Relaxed structures from a DFT study of interstitial Cl in CdS (F-43m)

They can include metastable forms and reference structures, such as a clean host or a free molecule. Learned potentials proposed many of the starting structures, and made any amorphous part.

A periodic cell (Cd27ClS27, atomic moments summing to 0.7 μB), relaxed in r2SCAN:
55
Lattice="-8.8163 0 8.8163 0 8.8163 8.8163 -8.8163 8.8163 0" pbc="T T T"
Cd -2.951 2.943 0.006
Cd -8.642 6.061 2.794
Cd -5.858 2.965 2.953
Cd -2.935 5.889 2.959
Cd -11.73 8.831 2.961
Cd -8.811 11.767 2.964
S -4.406 4.43 4.437
S -10.254 10.277 4.44
S -7.329 7.358 4.457
S -5.211 9.466 4.96
Cd -8.836 2.97 5.864
Cd -2.908 2.969 5.866
Cd -5.885 5.889 5.929
Cd -14.661 8.83 5.862
Cd -8.81 8.806 5.931
Cd -2.976 8.725 5.978
Cd -5.987 11.725 6.002
S -13.194 10.299 7.335
S -7.362 4.403 7.382
S -10.284 7.307 7.376
S -10.262 13.233 7.367
S -4.443 7.262 7.497
S -7.424 10.237 7.504
Cd -5.84 2.963 8.784
Cd -14.668 5.912 8.785
Cd -11.723 8.841 8.781
Cd -11.711 14.695 8.849
Cd -8.812 5.878 8.868
Cd -5.895 8.79 8.906
Cd -8.82 11.789 8.859
S -13.174 7.343 10.248
S -16.185 10.336 10.23
S -10.259 16.228 10.249
S -10.296 4.393 10.319
S -10.254 10.264 10.305
S -4.398 10.283 10.324
S -13.218 13.242 10.286
S -7.29 13.241 10.261
S -7.356 7.306 10.382
Cd -14.763 8.77 11.531
Cd -11.296 12.194 11.46
Cd -8.799 8.829 11.821
Cd -14.658 14.684 11.82
S -7.326 10.308 13.246
S -9.981 13.5 13.205
S -10.3 7.358 13.261
S -16.146 13.201 13.265
S -13.178 16.152 13.251
Cl -12.226 11.46 13.651
Cd -11.727 14.631 14.689
Cd -17.616 14.711 14.698
S -10.302 10.297 16.151
S -13.242 13.227 16.196
S -16.144 16.186 16.152
Cd -8.814 8.869 17.564

A periodic cell (Cd27ClS27, charge +1), relaxed in HSE06:
55
Lattice="-8.8163 0 8.8163 0 8.8163 8.8163 -8.8163 8.8163 0" pbc="T T T"
Cd -5.828 5.632 0.245
Cd -2.775 0.013 2.771
Cd -2.937 5.837 2.929
Cd -5.881 8.788 2.952
S -4.387 4.332 4.395
S -7.332 7.292 4.398
S -10.227 10.264 4.359
Cd -5.408 0.595 5.426
Cd -8.816 3.004 5.841
Cd -0.26 5.629 5.826
Cd -8.792 8.789 5.848
Cd -11.687 11.719 5.84
Cd -5.851 5.837 5.854
Cd -11.772 5.915 5.872
Cd -2.962 8.788 5.872
Cd -5.894 11.742 5.882
S -7.323 4.384 7.334
S -10.26 7.319 7.327
S -4.394 7.293 7.338
S -7.339 10.237 7.338
S -13.137 10.322 7.408
S -10.349 13.07 7.449
Cd -5.835 3.002 8.828
Cd -8.793 5.861 8.796
Cd -11.742 8.716 8.814
Cd -5.854 8.789 8.79
Cd -11.785 14.66 8.831
Cd -8.875 0.251 8.865
Cd -8.845 11.587 8.854
S -4.358 10.265 10.225
S -10.174 16.109 10.178
S -10.27 4.394 10.262
S -13.244 7.292 10.298
S -7.323 7.318 10.266
S -10.32 10.161 10.338
S -16.099 10.316 10.296
S -7.437 13.072 10.355
S -13.212 13.223 10.351
Cd -8.774 2.978 11.739
Cd -5.83 11.72 11.692
Cd -5.873 5.912 11.775
Cd -8.797 8.715 11.762
Cd -11.754 11.698 11.765
Cd -8.826 14.662 11.784
S -13.086 16.23 13.089
S -10.302 7.291 13.242
S -13.244 10.254 13.239
S -7.389 10.323 13.152
S -16.165 13.237 13.246
S -10.338 13.225 13.219
Cl -15.17 15.984 15.158
S -10.3 10.319 16.089
S -13.25 13.237 16.153
S -16.631 15.74 16.625
Cd -11.747 11.794 17.578

A periodic cell (Cd27ClS27, net moment 1 μB), relaxed in HSE06:
55
Lattice="-8.8163 0 8.8163 0 8.8163 8.8163 -8.8163 8.8163 0" pbc="T T T"
Cd -2.776 0.119 2.771
Cd -5.837 2.918 2.927
Cd -5.877 8.799 2.93
S -4.386 4.382 4.396
S -7.344 7.315 4.385
S -10.233 10.302 4.381
Cd -5.445 0.293 5.469
Cd -11.746 11.725 5.845
Cd -8.776 2.972 5.857
Cd -5.849 5.888 5.851
Cd -8.799 8.805 5.853
Cd -2.932 8.797 5.874
Cd -5.886 11.748 5.879
Cd -8.928 14.576 5.904
S -7.317 4.414 7.331
S -10.265 7.324 7.324
S -4.38 7.314 7.35
S -7.336 10.242 7.347
S -13.181 10.274 7.362
S -10.355 13.072 7.395
S -8.146 15.612 8.16
Cd -11.757 3.01 8.764
Cd -5.849 2.971 8.793
Cd -8.785 5.893 8.805
Cd -11.741 8.756 8.807
Cd -5.848 8.801 8.808
Cd -8.834 11.669 8.845
Cd -11.75 14.644 8.825
Cd -8.878 0.22 8.858
Cd -5.912 14.601 8.913
S -4.372 10.313 10.227
S -10.266 4.413 10.258
S -13.237 7.307 10.279
S -7.305 7.323 10.289
S -10.297 10.187 10.32
S -16.119 10.322 10.289
S -13.218 13.184 10.312
S -10.263 16.112 10.264
S -7.383 13.08 10.357
Cd -8.788 2.977 11.73
Cd -11.739 5.87 11.74
Cd -8.819 14.647 11.746
Cd -8.784 8.758 11.768
Cd -11.749 11.707 11.757
Cd -14.668 14.697 11.804
S -12.952 16.179 12.972
S -10.277 7.305 13.242
S -13.232 10.248 13.234
S -7.336 10.286 13.195
S -16.172 13.191 13.219
S -10.292 13.183 13.223
Cd -11.764 14.706 14.665
Cl -15.166 15.738 15.001
S -10.303 10.339 16.115
S -13.24 13.238 16.147

A periodic cell (Cd27ClS27, charge -1), relaxed in HSE06:
55
Lattice="-8.8163 0 8.8163 0 8.8163 8.8163 -8.8163 8.8163 0" pbc="T T T"
Cd -0.013 0.024 0.012
Cd -2.944 2.944 0.039
Cd -5.91 5.909 0.048
Cd -2.932 0.052 2.936
Cd -0.039 2.943 2.945
Cd -8.794 5.91 2.936
Cd -5.906 8.804 2.946
Cd -5.894 2.952 2.955
Cd -2.953 5.895 2.954
S -4.424 4.416 4.43
S -7.363 7.357 4.437
S -10.294 10.294 4.435
Cd -5.906 0.049 5.91
Cd -8.804 2.945 5.905
Cd -2.953 2.951 5.896
Cd -11.759 5.913 5.895
Cd -5.898 5.898 5.902
Cd -0.047 5.907 5.911
Cd -8.834 8.829 5.893
Cd -2.946 8.807 5.906
Cd -5.914 11.762 5.914
S -7.364 4.424 7.368
S -10.292 7.357 7.374
S -4.431 7.358 7.368
S -13.229 10.292 7.369
S -7.372 10.277 7.378
S -10.297 13.219 7.366
Cd -5.905 2.942 8.805
Cd -8.834 5.886 8.839
Cd -2.932 5.91 8.796
Cd -11.778 8.827 8.833
Cd -5.889 8.829 8.839
Cd -8.832 11.772 8.835
S -13.224 13.231 10.115
S -10.301 4.421 10.305
S -13.232 7.355 10.305
S -7.366 7.356 10.301
S -16.181 10.288 10.299
S -10.286 10.273 10.293
S -4.43 10.295 10.3
S -7.361 13.22 10.301
S -10.288 16.181 10.293
Cd -11.748 11.761 11.745
Cd -5.889 5.909 11.762
Cd -8.83 8.826 11.783
S -10.303 7.355 13.237
S -13.24 10.121 13.24
S -7.363 10.292 13.234
Cl -13.236 13.238 13.239
S -10.116 13.234 13.228
S -13.233 16.36 13.241
S -16.354 13.235 13.251
S -10.296 10.29 16.182
S -16.183 16.179 16.186
S -13.248 13.237 16.357

A periodic cell (Cd27ClS27, charge +1), relaxed in DD-RSH-CAM:
55
Lattice="-8.8163 0 8.8163 0 8.8163 8.8163 -8.8163 8.8163 0" pbc="T T T"
Cd -5.828 5.634 0.24
Cd -2.774 0.006 2.77
Cd -2.937 5.837 2.93
Cd -5.88 8.788 2.953
S -4.387 4.328 4.396
S -7.332 7.292 4.398
S -10.23 10.265 4.357
Cd -5.414 0.587 5.433
Cd -8.817 3.004 5.839
Cd -0.255 5.632 5.826
Cd -8.793 8.789 5.848
Cd -11.685 11.719 5.846
Cd -5.851 5.836 5.854
Cd -11.774 5.916 5.873
Cd -2.962 8.788 5.872
Cd -5.894 11.741 5.882
S -7.323 4.383 7.334
S -10.259 7.319 7.326
S -4.394 7.293 7.338
S -7.339 10.237 7.337
S -13.138 10.322 7.41
S -10.346 13.074 7.452
Cd -5.834 3.002 8.829
Cd -8.793 5.861 8.795
Cd -11.742 8.715 8.814
Cd -5.854 8.789 8.79
Cd -11.784 14.66 8.833
Cd -8.869 0.254 8.86
Cd -8.846 11.585 8.855
S -4.357 10.265 10.227
S -10.166 16.11 10.169
S -10.27 4.394 10.263
S -13.245 7.292 10.297
S -7.323 7.318 10.265
S -10.32 10.159 10.339
S -16.096 10.319 10.297
S -7.439 13.076 10.352
S -13.212 13.224 10.354
Cd -8.773 2.978 11.74
Cd -5.836 11.72 11.69
Cd -5.874 5.912 11.777
Cd -8.797 8.714 11.763
Cd -11.754 11.697 11.765
Cd -8.827 14.662 11.783
S -13.09 16.23 13.092
S -10.302 7.291 13.242
S -13.245 10.255 13.239
S -7.391 10.323 13.153
S -16.164 13.238 13.247
S -10.341 13.227 13.22
Cl -15.175 15.981 15.164
S -10.301 10.321 16.086
S -13.251 13.237 16.151
S -16.626 15.741 16.62
Cd -11.748 11.793 17.577

A periodic cell (Cd27ClS27, net moment 1 μB), relaxed in DD-RSH-CAM:
55
Lattice="-8.8163 0 8.8163 0 8.8163 8.8163 -8.8163 8.8163 0" pbc="T T T"
Cd -2.774 0.117 2.768
Cd -5.84 2.919 2.926
Cd -5.877 8.799 2.931
S -4.386 4.382 4.396
S -7.344 7.315 4.385
S -10.233 10.303 4.382
Cd -5.451 0.278 5.476
Cd -11.746 11.725 5.848
Cd -8.776 2.973 5.855
Cd -5.849 5.888 5.852
Cd -8.8 8.804 5.853
Cd -2.932 8.797 5.874
Cd -5.886 11.746 5.879
Cd -8.923 14.576 5.901
S -7.317 4.415 7.331
S -10.265 7.324 7.323
S -4.38 7.314 7.35
S -7.336 10.241 7.347
S -13.184 10.272 7.361
S -10.352 13.075 7.394
S -8.146 15.614 8.159
Cd -11.757 3.01 8.764
Cd -5.847 2.973 8.793
Cd -8.784 5.893 8.805
Cd -11.742 8.755 8.806
Cd -5.847 8.8 8.809
Cd -8.833 11.668 8.845
Cd -11.75 14.644 8.826
Cd -8.881 0.226 8.861
Cd -5.908 14.601 8.907
S -4.373 10.315 10.227
S -10.266 4.414 10.257
S -13.237 7.307 10.278
S -7.304 7.322 10.29
S -10.297 10.187 10.32
S -16.116 10.324 10.289
S -13.22 13.188 10.315
S -10.258 16.113 10.259
S -7.382 13.085 10.353
Cd -8.788 2.977 11.73
Cd -11.739 5.87 11.74
Cd -8.82 14.648 11.747
Cd -8.783 8.757 11.768
Cd -11.749 11.707 11.757
Cd -14.668 14.7 11.81
S -12.95 16.182 12.97
S -10.277 7.305 13.242
S -13.232 10.248 13.233
S -7.335 10.285 13.197
S -16.171 13.189 13.219
S -10.294 13.185 13.224
Cd -11.768 14.709 14.664
Cl -15.172 15.728 15.008
S -10.304 10.342 16.112
S -13.239 13.236 16.145

A periodic cell (Cd27ClS27, charge -1), relaxed in DD-RSH-CAM:
55
Lattice="-8.8163 0 8.8163 0 8.8163 8.8163 -8.8163 8.8163 0" pbc="T T T"
Cd -0.013 0.024 0.012
Cd -2.944 2.944 0.039
Cd -5.91 5.909 0.048
Cd -2.932 0.052 2.936
Cd -0.039 2.943 2.945
Cd -8.794 5.91 2.936
Cd -5.906 8.803 2.946
Cd -5.893 2.952 2.955
Cd -2.953 5.894 2.954
S -4.424 4.417 4.43
S -7.363 7.357 4.437
S -10.294 10.294 4.436
Cd -5.907 0.049 5.91
Cd -8.804 2.944 5.905
Cd -2.953 2.951 5.896
Cd -11.764 5.907 5.891
Cd -5.898 5.897 5.902
Cd -0.048 5.907 5.911
Cd -8.834 8.829 5.895
Cd -2.946 8.806 5.906
Cd -5.909 11.766 5.909
S -7.364 4.425 7.369
S -10.295 7.354 7.371
S -4.432 7.358 7.368
S -13.228 10.292 7.369
S -7.369 10.281 7.375
S -10.296 13.219 7.366
Cd -5.905 2.941 8.804
Cd -8.834 5.887 8.839
Cd -2.932 5.91 8.796
Cd -11.776 8.827 8.833
Cd -5.891 8.829 8.839
Cd -8.832 11.77 8.835
S -13.224 13.232 10.117
S -10.301 4.422 10.305
S -13.232 7.356 10.305
S -7.364 7.353 10.303
S -16.181 10.288 10.298
S -10.289 10.276 10.296
S -4.43 10.295 10.3
S -7.361 13.22 10.3
S -10.288 16.181 10.292
Cd -5.885 5.904 11.766
Cd -8.83 8.826 11.781
Cd -11.754 11.765 11.751
S -10.303 7.356 13.236
S -13.24 10.122 13.24
S -7.363 10.293 13.234
Cl -13.236 13.237 13.239
S -10.117 13.235 13.228
S -13.233 16.359 13.24
S -16.352 13.235 13.251
S -10.296 10.291 16.182
S -16.183 16.18 16.186
S -13.248 13.237 16.356

A periodic cell (Cd27ClS27, net moment 1 μB), relaxed in HSE06:
55
Lattice="-8.8163 0 8.8163 0 8.8163 8.8163 -8.8163 8.8163 0" pbc="T T T"
Cd -2.949 2.943 0.007
Cd -8.651 6.05 2.811
Cd -5.858 2.965 2.955
Cd -2.937 5.886 2.961
Cd -11.728 8.83 2.961
Cd -8.813 11.762 2.964
S -4.406 4.43 4.44
S -10.256 10.277 4.444
S -7.335 7.355 4.454
S -5.204 9.472 4.956
Cd -8.833 2.974 5.868
Cd -2.91 2.967 5.87
Cd -5.886 5.892 5.923
Cd -14.662 8.832 5.865
Cd -8.808 8.805 5.927
Cd -2.97 8.721 5.982
Cd -5.989 11.732 6.005
S -13.194 10.3 7.339
S -7.358 4.408 7.377
S -10.281 7.313 7.374
S -10.262 13.233 7.361
S -4.437 7.262 7.494
S -7.424 10.245 7.5
Cd -5.842 2.966 8.785
Cd -14.668 5.913 8.792
Cd -11.722 8.84 8.783
Cd -11.707 14.699 8.846
Cd -8.813 5.877 8.862
Cd -5.894 8.793 8.902
Cd -8.814 11.793 8.855
S -16.179 10.339 10.236
S -10.294 4.394 10.317
S -13.17 7.347 10.253
S -10.249 10.269 10.297
S -4.397 10.284 10.321
S -13.216 13.248 10.281
S -7.289 13.242 10.267
S -10.258 16.227 10.257
S -7.356 7.31 10.373
Cd -14.768 8.763 11.537
Cd -11.312 12.18 11.462
Cd -8.801 8.829 11.816
Cd -14.661 14.684 11.816
S -7.33 10.31 13.249
S -9.995 13.492 13.203
S -10.303 7.36 13.259
S -16.146 13.198 13.263
S -13.18 16.152 13.252
Cl -12.237 11.442 13.641
Cd -8.802 5.894 14.695
Cd -11.724 14.641 14.691
S -16.144 16.183 16.148
S -10.295 10.29 16.158
S -13.243 13.234 16.199
Cd -8.809 8.864 17.574

A periodic cell (Cd27ClS27, net moment 1 μB), relaxed in DD-RSH-CAM:
55
Lattice="-8.8163 0 8.8163 0 8.8163 8.8163 -8.8163 8.8163 0" pbc="T T T"
Cd -2.949 2.942 0.011
Cd -8.651 6.051 2.81
Cd -5.859 2.965 2.955
Cd -2.937 5.887 2.962
Cd -11.728 8.829 2.962
Cd -8.813 11.762 2.966
S -4.406 4.43 4.44
S -7.333 7.357 4.449
S -10.255 10.277 4.443
S -5.208 9.469 4.952
Cd -8.834 2.975 5.867
Cd -2.91 2.967 5.87
Cd -5.885 5.893 5.921
Cd -14.661 8.832 5.865
Cd -8.807 8.804 5.926
Cd -2.968 8.727 5.983
Cd -5.983 11.733 6.005
S -13.194 10.301 7.338
S -7.357 4.411 7.375
S -10.279 7.312 7.371
S -10.262 13.233 7.362
S -4.435 7.264 7.492
S -7.424 10.247 7.498
Cd -8.808 0.048 8.759
Cd -5.842 2.968 8.783
Cd -14.669 5.914 8.793
Cd -11.719 8.839 8.781
Cd -11.708 14.698 8.847
Cd -8.814 5.877 8.861
Cd -5.893 8.793 8.901
Cd -8.815 11.791 8.856
S -16.179 10.343 10.234
S -10.294 4.395 10.318
S -13.168 7.347 10.251
S -10.251 10.268 10.299
S -4.397 10.283 10.322
S -13.217 13.246 10.283
S -7.289 13.241 10.266
S -10.259 16.227 10.255
S -7.355 7.31 10.371
Cd -14.773 8.758 11.53
Cd -11.317 12.175 11.473
Cd -8.801 8.828 11.815
Cd -14.662 14.683 11.816
S -7.331 10.31 13.248
S -9.993 13.493 13.202
S -10.304 7.362 13.26
S -16.145 13.198 13.264
S -13.18 16.15 13.252
Cl -12.24 11.437 13.65
Cd -8.803 5.893 14.695
Cd -11.723 14.637 14.69
S -16.145 16.184 16.147
S -10.293 10.292 16.16
S -13.242 13.235 16.202
